Trigonal MgAg3Ga3 from first principles

The starting structure is a calculated one from the Alexandria database (agm005896916).

Our DFT code relaxed the cell in r2SCAN, with our DFT code's soft PAW datasets, plane waves to 500 eV, Gaussian smearing of 0.1 eV. A copy was also relaxed with PBEsol (our DFT code) and the machine-learned potential PET-OMAD-S.

Computing times, on virtual CPUs of a shared AMD EPYC server
Method | k-points | One run
r2SCAN (our DFT code) | 5×5×5 | 53 s on 1 CPU
r2SCAN (VASP) | 5×5×5 | not given
PBEsol (our DFT code) | 5×5×5 | 35 s on 1 CPU
r2SCAN+SOC (our DFT code) | 5×5×5 | 70 s on 2 CPUs
HSE06 (our DFT code) | 5×5×5 | 54 s on 8 CPUs
HSEsol (our DFT code) | 5×5×5 | 50 s on 8 CPUs
PET-OMAD-S | n/a | under 1 s on 1 CPU
One run is the wall time to compute the 14-atom cell from scratch, at fixed geometry with those k-points, plus any analysis of its bands, orbitals and charges, which differs between methods.

The density of states is a broadened average over interpolated bands, and can be 20% or more from the value at the Fermi level itself.

data_MgAg3Ga3
_symmetry_space_group_name_H-M 'R-3m'
_symmetry_Int_Tables_number 166
_cell_length_a 8.404
_cell_length_b 8.404
_cell_length_c 13.002
_cell_angle_alpha 90
_cell_angle_beta 90
_cell_angle_gamma 120
loop_
_atom_site_label
_atom_site_fract_x
_atom_site_fract_y
_atom_site_fract_z
Mg1 0 0 0.3539
Ga1 0.1111 0.2222 0.1629
Ag1 0 0.3321 0

Property | r2SCAN | PBEsol | PET-OMAD-S
Formation energy (eV/atom) | 0.015 | −0.045 | −0.043
Volume per atom (Å³) | 18.94 | 18.45 | 18.36
Bulk modulus (GPa) | n/a | 73 | 72
Density of states within 0.4 eV of E_F (states/eV per atom) | 0.30 | 0.31 | n/a
Highest phonon at Γ (cm⁻¹) | n/a | 240 | 232

It has no band gap in r2SCAN. It has none in HSE06 or HSEsol either.

At 0 K, PBEsol finds no imaginary vibration at the zone centre.